Relaxed structures: MgTaRuCo

One point defect at a time was put into MgTaRuCo: Co-on-Mg antisite; Ru-on-Mg antisite; Ta vacancy. The perfect cell has 32 atoms. Its lattice was held, and the atoms relaxed.

MgTaRuCo (F-43m), relaxed in PBEsol:
{"group": "F-43m", "cell": {"a": 6.081}, "sites": [["Co", "4d", 0.25, 0.25, 0.75], ["Mg", "4a", 0, 0, 0], ["Ru", "4c", 0.25, 0.25, 0.25], ["Ta", "4b", 0, 0, 0.5]]}

A neutral Co-on-Mg antisite in MgTaRuCo (F-43m), 32-atom cell, spin-polarized, relaxed in PBEsol:
{"group": "F-43m", "cell": {"a": 12.162}, "sites": [["Co", "4a", 0, 0, 0], ["Co", "16e", 0.1238, 0.1238, 0.1238], ["Co", "16e", 0.1256, 0.1256, 0.6256], ["Mg", "4b", 0, 0, 0.5], ["Mg", "24g", 0.0001, 0.25, 0.75], ["Ru", "16e", 0.1242, 0.1242, 0.8758], ["Ru", "16e", 0.125, 0.125, 0.375], ["Ta", "4c", 0.25, 0.25, 0.25], ["Ta", "4d", 0.25, 0.25, 0.75], ["Ta", "24f", 0, 0, 0.247]]}

A neutral Ru-on-Mg antisite in MgTaRuCo (F-43m), 32-atom cell, spin-polarized, relaxed in PBEsol:
{"group": "F-43m", "cell": {"a": 12.162}, "sites": [["Co", "16e", 0.1255, 0.1255, 0.1255], ["Co", "16e", 0.126, 0.126, 0.626], ["Mg", "4b", 0, 0, 0.5], ["Mg", "24g", 0.0001, 0.25, 0.25], ["Ru", "4a", 0, 0, 0], ["Ru", "16e", 0.125, 0.125, 0.375], ["Ru", "16e", 0.1257, 0.1257, 0.8743], ["Ta", "4c", 0.25, 0.25, 0.25], ["Ta", "4d", 0.25, 0.25, 0.75], ["Ta", "24f", 0, 0, 0.2468]]}

A neutral Ta vacancy in MgTaRuCo (F-43m), 32-atom cell, relaxed in PBEsol:
{"group": "F-43m", "cell": {"a": 12.162}, "sites": [["Co", "16e", 0.1222, 0.1222, 0.6222], ["Co", "16e", 0.1263, 0.1263, 0.1263], ["Mg", "4a", 0, 0, 0], ["Mg", "4b", 0, 0, 0.5], ["Mg", "24g", 0.0042, 0.25, 0.75], ["Ru", "16e", 0.1255, 0.1255, 0.3745], ["Ru", "16e", 0.1262, 0.1262, 0.8738], ["Ta", "4c", 0.25, 0.25, 0.25], ["Ta", "24f", 0, 0, 0.2491]]}
